Relaxed structures: Ga4Al3Sb7

In Ga4Al3Sb7, one Al atom in 6 (site 1 of 2) was replaced by Si or Zn. All runs used one cell of 28 atoms, in which the atoms and the lattice relaxed.

Ga4Al3Sb7 (P1), relaxed in r2SCAN+rVV10 (our DFT code):
28
Lattice="-6.8499 -3.0654 0.0019 1.373 6.1301 -9.5926 1.3702 -6.1254 -9.59" pbc="T T T"
Ga -3.426 -2.624 -17.143
Sb 1.38 -1.094 -16.456
Al -0.682 0.438 -15.766
Sb -2.738 -1.106 -15.082
Al 2.056 -2.629 -14.386
Sb 0.003 -4.169 -13.689
Sb 0.005 1.958 -13.69
Al -2.054 -2.627 -13.006
Sb -4.114 -4.16 -12.315
Ga 0.69 0.44 -11.63
Sb -1.367 -1.078 -10.952
Ga -3.425 -5.684 -10.264
Ga -3.424 0.444 -10.266
Sb 1.371 -4.148 -9.59
Sb 1.373 1.98 -9.591
Ga -0.683 -2.619 -8.915
Ga -0.682 3.508 -8.917
Sb -2.739 -4.142 -8.228
Sb -2.737 1.985 -8.229
Ga -4.798 -2.626 -7.551
Sb 0.008 -1.096 -6.865
Al -2.054 0.436 -6.175
Sb -4.109 -1.108 -5.491
Al 0.685 -2.631 -4.795
Al -3.425 -2.629 -3.415
Sb -5.486 -4.162 -2.724
Ga -0.681 0.438 -2.039
Sb -2.739 -1.08 -1.361

Ga4Al3Sb7 (P1), relaxed in HSE06 (VASP):
28
Lattice="-6.8789 -3.0739 -0.0005 1.3754 6.1471 -9.6131 1.3747 -6.1469 -9.6131" pbc="T T T"
Ga -3.443 -2.636 -17.178
Sb 1.379 -1.099 -16.489
Al -0.689 0.437 -15.799
Sb -2.753 -1.105 -15.114
Al 2.062 -2.638 -14.42
Sb 0 -4.179 -13.726
Sb 0 1.968 -13.726
Al -2.065 -2.637 -13.041
Sb -4.133 -4.173 -12.351
Ga 0.689 0.438 -11.662
Sb -1.377 -1.089 -10.981
Ga -3.441 -5.706 -10.294
Ga -3.441 0.441 -10.294
Sb 1.375 -4.166 -9.613
Sb 1.375 1.981 -9.613
Ga -0.688 -2.632 -8.933
Ga -0.687 3.515 -8.933
Sb -2.752 -4.162 -8.246
Sb -2.752 1.985 -8.246
Ga -4.818 -2.636 -7.564
Sb 0.004 -1.099 -6.876
Al -2.064 0.437 -6.186
Sb -4.128 -1.105 -5.501
Al 0.687 -2.638 -4.807
Al -3.44 -2.637 -3.428
Sb -5.508 -4.173 -2.738
Ga -0.686 0.438 -2.049
Sb -2.752 -1.089 -1.368

Si substituting for Al (site 1 of 2) in Ga4Al3Sb7 (P1), 1 in 6, relaxed in r2SCAN (our DFT code):
28
Lattice="-6.8822 -3.1028 -0.026 1.3633 6.1537 -9.6612 1.3262 -6.1744 -9.6798" pbc="T T T"
Ga -3.474 -2.696 -17.325
Sb 1.336 -1.12 -16.614
Al -0.718 0.406 -15.885
Sb -2.785 -1.178 -15.215
Al 2.008 -2.624 -14.522
Sb -0.073 -4.189 -13.812
Sb -0.044 1.955 -13.814
Si -2.103 -2.656 -13.128
Sb -4.137 -4.207 -12.453
Ga 0.679 0.452 -11.746
Sb -1.381 -1.14 -11.084
Ga -3.468 -5.74 -10.361
Ga -3.474 0.413 -10.401
Sb -5.547 -7.271 -9.706
Sb -5.52 -1.141 -9.693
Ga -0.743 -2.667 -8.97
Ga -0.69 3.506 -8.99
Sb -2.806 -4.21 -8.295
Sb -2.742 1.945 -8.336
Ga -4.862 -2.669 -7.621
Sb -0.031 -1.115 -6.909
Al -2.116 0.434 -6.226
Sb -4.168 -1.139 -5.547
Al 0.659 -2.652 -4.823
Al -3.471 -2.652 -3.459
Sb -5.55 -4.19 -2.79
Ga -0.723 0.452 -2.031
Sb -2.764 -1.117 -1.384

Si substituting for Al (site 1 of 2) in Ga4Al3Sb7 (P1), 1 in 6, relaxed in PBEsol (our DFT code):
28
Lattice="-6.8559 -3.0954 -0.025 1.3624 6.1322 -9.6329 1.3176 -6.1488 -9.6499" pbc="T T T"
Ga -3.457 -2.689 -17.273
Sb 1.333 -1.113 -16.572
Al -0.714 0.404 -15.835
Sb -2.771 -1.181 -15.167
Al 1.999 -2.604 -14.478
Sb -0.071 -4.168 -13.764
Sb -0.041 1.948 -13.771
Si -2.094 -2.645 -13.086
Sb -4.117 -4.19 -12.412
Ga 0.677 0.45 -11.712
Sb -1.374 -1.138 -11.052
Ga -3.461 0.408 -10.375
Ga -3.456 -5.717 -10.327
Sb -5.525 -7.242 -9.672
Sb -5.497 -1.142 -9.666
Ga -0.685 3.491 -8.966
Ga -0.744 -2.657 -8.941
Sb -2.799 -4.194 -8.267
Sb -2.725 1.931 -8.317
Ga -4.847 -2.659 -7.597
Sb -0.032 -1.11 -6.891
Al -2.109 0.435 -6.202
Sb -4.153 -1.139 -5.532
Al 0.656 -2.641 -4.809
Al -3.461 -2.643 -3.447
Sb -5.533 -4.175 -2.781
Ga -0.721 0.455 -2.019
Sb -2.752 -1.114 -1.38

Si substituting for Al (site 1 of 2) in Ga4Al3Sb7 (P1), 1 in 6, relaxed in r2SCAN+rVV10 (our DFT code):
28
Lattice="-6.8547 -3.089 -0.0293 1.3526 6.1274 -9.6109 1.3192 -6.1539 -9.6325" pbc="T T T"
Ga -3.463 -2.688 -17.244
Sb 1.328 -1.119 -16.534
Al -0.721 0.398 -15.806
Sb -2.781 -1.179 -15.141
Al 1.994 -2.62 -14.448
Sb -0.077 -4.179 -13.742
Sb -0.05 1.942 -13.742
Si -2.099 -2.649 -13.061
Sb -4.127 -4.194 -12.392
Ga 0.675 0.448 -11.684
Sb -1.376 -1.135 -11.028
Ga -3.461 0.41 -10.351
Ga -3.458 -5.719 -10.312
Sb 1.325 -4.152 -9.632
Sb -5.499 -1.135 -9.647
Ga -0.745 -2.659 -8.928
Ga -0.688 3.491 -8.945
Sb -2.8 -4.195 -8.256
Sb -2.732 1.938 -8.298
Ga -4.848 -2.66 -7.587
Sb -0.035 -1.114 -6.878
Al -2.112 0.431 -6.196
Sb -4.156 -1.137 -5.523
Al 0.657 -2.645 -4.801
Al -3.459 -2.643 -3.442
Sb -5.531 -4.174 -2.778
Ga -0.721 0.451 -2.019
Sb -2.754 -1.111 -1.377

Si substituting for Al (site 1 of 2) in Ga4Al3Sb7 (P1), 1 in 6, relaxed in HSE06 (VASP):
28
Lattice="-6.8829 -3.0842 -0.0114 1.3629 6.1635 -9.6601 1.3549 -6.1554 -9.6561" pbc="T T T"
Ga -3.454 -2.663 -17.278
Sb 1.347 -1.096 -16.586
Al -0.706 0.436 -15.864
Sb -2.773 -1.135 -15.174
Al 2.039 -2.598 -14.502
Sb -0.045 -4.147 -13.774
Sb -0.032 1.986 -13.803
Si -2.083 -2.622 -13.11
Sb -4.113 -4.159 -12.422
Ga 0.677 0.461 -11.747
Sb -1.388 -1.124 -11.065
Ga -3.478 0.434 -10.39
Ga -3.439 -5.713 -10.336
Sb -5.512 -7.241 -9.654
Sb 1.358 1.966 -9.663
Ga -0.71 -2.649 -8.955
Ga -0.701 3.51 -8.985
Sb -2.781 -4.183 -8.269
Sb -2.75 1.953 -8.313
Ga -4.842 -2.64 -7.602
Sb -0.014 -1.096 -6.894
Al -2.095 0.452 -6.211
Sb -4.156 -1.107 -5.527
Al 0.674 -2.637 -4.817
Al -3.46 -2.633 -3.451
Sb -5.532 -4.167 -2.774
Ga -0.707 0.458 -2.029
Sb -2.754 -1.107 -1.378

Zn substituting for Al (site 1 of 2) in Ga4Al3Sb7 (P1), 1 in 6, relaxed in r2SCAN (our DFT code):
28
Lattice="-6.8614 -3.0611 0.0041 1.3812 6.1149 -9.6269 1.386 -6.1402 -9.6423" pbc="T T T"
Ga -3.415 -2.619 -17.196
Sb 1.398 -1.116 -16.523
Al -0.687 0.405 -15.825
Sb -2.724 -1.148 -15.117
Al 2.071 -2.661 -14.433
Sb -0.017 -4.162 -13.752
Sb 0.018 1.928 -13.742
Zn -2.039 -2.649 -13.065
Sb -4.092 -4.149 -12.389
Ga 0.699 0.386 -11.672
Sb -1.386 -1.123 -11.035
Ga -3.429 -5.684 -10.336
Ga -3.397 0.424 -10.299
Sb 1.378 -4.164 -9.656
Sb 1.381 1.964 -9.635
Ga -0.67 -2.611 -8.972
Ga -0.679 3.5 -8.944
Sb -2.727 -4.154 -8.278
Sb -2.747 1.982 -8.248
Ga -4.79 -2.633 -7.581
Sb 0.021 -1.109 -6.895
Al -2.031 0.441 -6.184
Sb -4.102 -1.105 -5.513
Al -6.155 -5.714 -4.817
Al -3.426 -2.636 -3.43
Sb -5.488 -4.173 -2.734
Ga -0.679 0.446 -2.079
Sb -2.741 -1.074 -1.371

Zn substituting for Al (site 1 of 2) in Ga4Al3Sb7 (P1), 1 in 6, relaxed in PBEsol (our DFT code):
28
Lattice="-6.834 -3.05 0.0053 1.3788 6.0895 -9.5916 1.3818 -6.1171 -9.6089" pbc="T T T"
Ga -3.399 -2.61 -17.133
Sb 1.396 -1.115 -16.465
Al -0.682 0.401 -15.767
Sb -2.707 -1.154 -15.054
Al 2.065 -2.653 -14.38
Sb -0.022 -4.142 -13.699
Sb 0.023 1.915 -13.69
Zn -2.029 -2.64 -13.016
Sb -4.066 -4.13 -12.345
Ga 0.699 0.38 -11.627
Sb -1.38 -1.124 -11.002
Ga -3.415 -5.663 -10.3
Ga -3.379 0.419 -10.259
Sb 1.375 -4.149 -9.622
Sb 1.377 1.956 -9.603
Ga -0.666 -2.601 -8.942
Ga -0.674 3.484 -8.911
Sb -2.714 -4.139 -8.251
Sb -2.735 1.974 -8.218
Ga -4.769 -2.624 -7.556
Sb 0.024 -1.107 -6.874
Al -2.019 0.439 -6.16
Sb -4.085 -1.103 -5.495
Al -6.128 -5.693 -4.799
Al -3.411 -2.626 -3.417
Sb -5.467 -4.159 -2.721
Ga -0.675 0.444 -2.072
Sb -2.729 -1.068 -1.365

Zn substituting for Al (site 1 of 2) in Ga4Al3Sb7 (P1), 1 in 6, relaxed in r2SCAN+rVV10 (our DFT code):
28
Lattice="-6.8362 -3.05 0.0028 1.3761 6.0891 -9.586 1.3774 -6.1141 -9.6017" pbc="T T T"
Ga -3.406 -2.609 -17.126
Sb 1.391 -1.112 -16.456
Al -0.687 0.401 -15.759
Sb -2.715 -1.149 -15.053
Al 2.059 -2.65 -14.371
Sb -0.022 -4.144 -13.692
Sb 0.017 1.917 -13.682
Zn -2.036 -2.639 -13.008
Sb -4.077 -4.131 -12.337
Ga 0.694 0.383 -11.619
Sb -1.382 -1.119 -10.991
Ga -3.42 -5.659 -10.293
Ga -3.386 0.42 -10.255
Sb 1.371 -4.145 -9.615
Sb 1.375 1.957 -9.596
Ga -0.67 -2.6 -8.936
Ga -0.676 3.485 -8.907
Sb -2.719 -4.136 -8.245
Sb -2.736 1.974 -8.216
Ga -4.775 -2.623 -7.552
Sb 0.021 -1.106 -6.868
Al -2.025 0.439 -6.159
Sb -4.089 -1.103 -5.492
Al -6.133 -5.693 -4.797
Al -3.414 -2.626 -3.415
Sb -5.47 -4.158 -2.721
Ga -0.677 0.445 -2.068
Sb -2.731 -1.068 -1.365

Zn substituting for Al (site 1 of 2) in Ga4Al3Sb7 (P1), 1 in 6, relaxed in HSE06 (VASP):
28
Lattice="-6.8885 -3.0547 -0.0013 1.3594 6.1465 -9.613 1.3729 -6.1024 -9.583" pbc="T T T"
Ga -3.474 -2.556 -17.142
Sb 1.364 -1.054 -16.445
Al -0.731 0.467 -15.782
Sb -2.77 -1.075 -15.064
Al 2.043 -2.61 -14.373
Sb -0.034 -4.109 -13.679
Sb -0.011 1.984 -13.701
Zn -2.087 -2.6 -13.034
Sb -4.137 -4.102 -12.33
Ga 0.668 0.428 -11.644
Sb -1.407 -1.078 -10.98
Ga -3.471 -5.646 -10.294
Ga -3.442 0.458 -10.286
Sb 1.366 -4.133 -9.594
Sb -5.524 -1.057 -9.6
Ga -0.695 -2.581 -8.936
Ga -0.708 3.529 -8.933
Sb -2.753 -4.12 -8.232
Sb -2.777 2.013 -8.226
Ga -4.828 -2.6 -7.559
Sb 0.002 -1.073 -6.856
Al -2.062 0.466 -6.175
Sb -4.13 -1.074 -5.487
Al -6.192 -5.686 -4.809
Al -3.446 -2.621 -3.424
Sb -5.507 -4.157 -2.721
Ga -0.687 0.445 -2.085
Sb -2.754 -1.069 -1.363
